Computed properties of Rh2PtTi2Al2 (R3m)

This crystal was built from Co2NiAl4 (R-3m) by replacing Ni by Pt, then replacing Co by Rh, then making a 1 + 1 superlattice of Al and Ti (100) planes (on the ordered crystal's own axes).

r2SCAN: meta-GGA DFT (our DFT code), gave the structure
HSE06: hybrid DFT (our DFT code), relaxed for itself
PBEsol: plane-wave DFT (our DFT code), relaxed for itself
HISS+SOC: hybrid DFT (our DFT code), at the r2SCAN geometry

Computing times, on virtual CPUs of a shared AMD EPYC server
Method | k-points | One run
r2SCAN (our DFT code) | 7×7×7 | 55 s on 1 CPU
r2SCAN (VASP) | 7×7×7 | not given
PBEsol (our DFT code) | 7×7×7 | 34 s on 1 CPU
MS2 (VASP) | 7×7×7 | not given
r2SCAN-L (VASP) | 7×7×7 | not given
HSE06 (our DFT code) | 7×7×7 | 76 s on 4 CPUs
HISS+SOC (our DFT code) | 7×7×7 | 4.7 min on 16 CPUs
RPA@r2SCAN (VASP) | n/a | not given
One run is the wall time to compute the 7-atom cell from scratch, at fixed geometry with those k-points, plus any analysis of its bands, orbitals and charges, which differs between methods. The RPA's time for a cell covers about twenty starts of its program, on the primitive cell and several k-meshes, which count as one run.

HISS is a doubly range-separated hybrid on PBE, with exact exchange only at middle range.

Trigonal, R3m (No. 160, hexagonal axes), with a = 4.267 Å, c = 20.657 Å
Ti 3a (0, 0, 0.8693), 3a (0, 0, 0.3833)
Al 3a (0, 0, 0.1295), 3a (0, 0, 0.6179)
Rh 3a (0, 0, 0.7475), 3a (0, 0, 0.2527)
Pt 3a (0, 0, 0.9998)

At 0 K, PBEsol finds no imaginary vibration at the zone centre. The RPA's numerical error is about 5 meV per atom in a crystal with a clear gap and 15 in one without, or at times three times that, so it doesn't resolve smaller differences. In RPA@r2SCAN (VASP), at the r2SCAN geometry, this crystal's formation energy from the elements is −0.917 eV/atom.

Property | Method and value
Band gap (eV) | r2SCAN gives 0.47, HSE06 gives 0.89, PBEsol gives 0.35, HISS+SOC gives 0.97
Formation energy (eV/atom) | r2SCAN gives −0.989, HSE06 gives −1.119, PBEsol gives −0.899
Volume per atom (Å³) | r2SCAN gives 15.51, HSE06 gives 15.33, PBEsol gives 15.30
Bulk modulus (GPa) | PBEsol gives 181
Harmonic-mean electron mass (m_e) | r2SCAN gives 1.355, PBEsol gives 1.339
Harmonic-mean hole mass (m_e) | r2SCAN gives 1.08, PBEsol gives 1.01
Shear modulus (GPa) | PBEsol gives 92
Debye temperature from elasticity (K) | PBEsol gives 438

In r2SCAN the gap is indirect; the valence edge is mainly Ti d. The machine-learned potential PET-OMat-S disagrees on the shear modulus, giving 67 GPa.